Computed properties of Sn2GeSiO8 (I-4)

This crystal was modelled from Hf2GeSiO8 (I-4; itself made from HfGeO4 by substitution) by replacing Hf by Sn.

Method
The geometry is from PBE (VASP, 520 eV cutoff) under symmetry constraints. Single-point runs followed with the hybrid HSE06@PBE (GPAW) and rSCAN (GPAW). Values from the machine-learned potential MACE-MPA-0 follow a separate relaxation.

Computing times, on virtual CPUs of a shared server
Method | k-points | One run
PBE (VASP) | 5×5×5 | not given
rSCAN (GPAW) | 5×5×5 | 8.5 min on 4 CPUs
HSE06@PBE (GPAW) | 3×3×3 | 4.6 min on 2 CPUs
MACE-MPA-0 | n/a | under 1 s on 1 CPU
One run is the wall time to compute the 12-atom cell from scratch, at fixed geometry with those k-points, plus any analysis of its bands, orbitals and charges, which differs between methods.

Structure
The crystal is tetragonal (I-4). Its primitive cell in fractional coordinates:
a, b, c = 4.791, 4.791, 6.439 Å; α, β, γ = 111.84°, 111.84°, 90°
O 0.9268 0.497 0.3475
O 0.0972 0.6448 0.8412
O 0.7439 0.1964 0.8412
O 0.4207 0.8505 0.3475
O 0.8036 0.9028 0.1588
O 0.503 0.5793 0.6525
O 0.1495 0.0732 0.6525
O 0.3552 0.2561 0.1588
Si 0.25 0.75 0.5
Ge 0 0 0
Sn 0.5 0.5 0
Sn 0.75 0.25 0.5

Si has 4 O at 1.68 Å; Sn has 8 O at 2.08 to 2.41 Å; Ge has 4 O at 1.79 Å.

Stability
At 0 K, MACE-MPA-0 finds no imaginary vibration in a supercell of 48 atoms.

Properties
Property | Method and value
Band gap (eV) | PBE gives 1.30, HSE06@PBE gives 2.98, rSCAN gives 1.93
Formation energy (eV/atom) | PBE gives −1.762, MACE-MPA-0 gives −1.941
Volume per atom (Å³) | PBE gives 10.47, MACE-MPA-0 gives 10.41
Bulk modulus (GPa) | MACE-MPA-0 gives 191
Harmonic-mean electron mass (m_e) | PBE gives 0.190

In PBE the gap is direct; the valence edge is mainly O p; the conduction edge is mainly Sn s and O s.